Relaxed structures: KLaTi2O6

In KLaTi2O6, one O atom in 24 (site 3 of 3) was replaced by N, F or Cl. All runs used one cell of 40 atoms, in which the atoms and the lattice relaxed.

N substituting for O (site 3 of 3) in KLaTi2O6 (P4/mmm), 1 in 24, spin-polarized, relaxed in r2SCAN (VASP):
{"group": "I4/mmm", "cell": {"a": 7.818, "c": 15.755}, "sites": [["K", "8h", 0.248, 0.248, 0.5], ["La", "8f", 0.25, 0.25, 0.25], ["N", "2a", 0, 0, 0], ["O", "2b", 0, 0, 0.5], ["O", "4c", 0, 0.5, 0], ["O", "4d", 0, 0.5, 0.25], ["O", "4e", 0, 0, 0.2522], ["O", "16n", 0, 0.2505, 0.3653], ["O", "16n", 0, 0.2505, 0.136], ["Ti", "4e", 0, 0, 0.1233], ["Ti", "4e", 0, 0, 0.3785], ["Ti", "8g", 0, 0.5, 0.1214]]}

N substituting for O (site 3 of 3) in KLaTi2O6 (P4/mmm), 1 in 24, spin-polarized, relaxed in PBEsol (GPAW):
{"group": "I4/mmm", "cell": {"a": 7.787, "c": 15.694}, "sites": [["K", "8h", 0.2481, 0.2481, 0], ["La", "8f", 0.25, 0.25, 0.25], ["N", "2b", 0, 0, 0.5], ["O", "2a", 0, 0, 0], ["O", "4c", 0, 0.5, 0], ["O", "4d", 0, 0.5, 0.25], ["O", "4e", 0, 0, 0.2478], ["O", "16n", 0, 0.2506, 0.3635], ["O", "16n", 0, 0.2506, 0.1352], ["Ti", "4e", 0, 0, 0.122], ["Ti", "4e", 0, 0, 0.3774], ["Ti", "8g", 0, 0.5, 0.1217]]}

Cl substituting for O (site 3 of 3) in KLaTi2O6 (P4/mmm), 1 in 24, relaxed in r2SCAN (VASP):
{"group": "I4/mmm", "cell": {"a": 7.83, "c": 16.14}, "sites": [["Cl", "2b", 0, 0, 0.5], ["K", "8h", 0.242, 0.242, 0], ["La", "8f", 0.25, 0.25, 0.25], ["O", "2a", 0, 0, 0], ["O", "4c", 0, 0.5, 0], ["O", "4d", 0, 0.5, 0.25], ["O", "4e", 0, 0, 0.2435], ["O", "16n", 0, 0.2495, 0.3589], ["O", "16n", 0, 0.2496, 0.134], ["Ti", "4e", 0, 0, 0.1182], ["Ti", "4e", 0, 0, 0.3567], ["Ti", "8g", 0, 0.5, 0.1222]]}

Cl substituting for O (site 3 of 3) in KLaTi2O6 (P4/mmm), 1 in 24, relaxed in PBEsol (GPAW):
{"group": "I4/mmm", "cell": {"a": 7.797, "c": 16.082}, "sites": [["Cl", "2a", 0, 0, 0], ["K", "8h", 0.242, 0.242, 0.5], ["La", "8f", 0.25, 0.25, 0.25], ["O", "2b", 0, 0, 0.5], ["O", "4c", 0, 0.5, 0], ["O", "4d", 0, 0.5, 0.25], ["O", "4e", 0, 0, 0.2568], ["O", "16n", 0, 0.2496, 0.3655], ["O", "16n", 0, 0.2497, 0.1414], ["Ti", "4e", 0, 0, 0.1435], ["Ti", "4e", 0, 0, 0.3816], ["Ti", "8g", 0, 0.5, 0.1225]]}
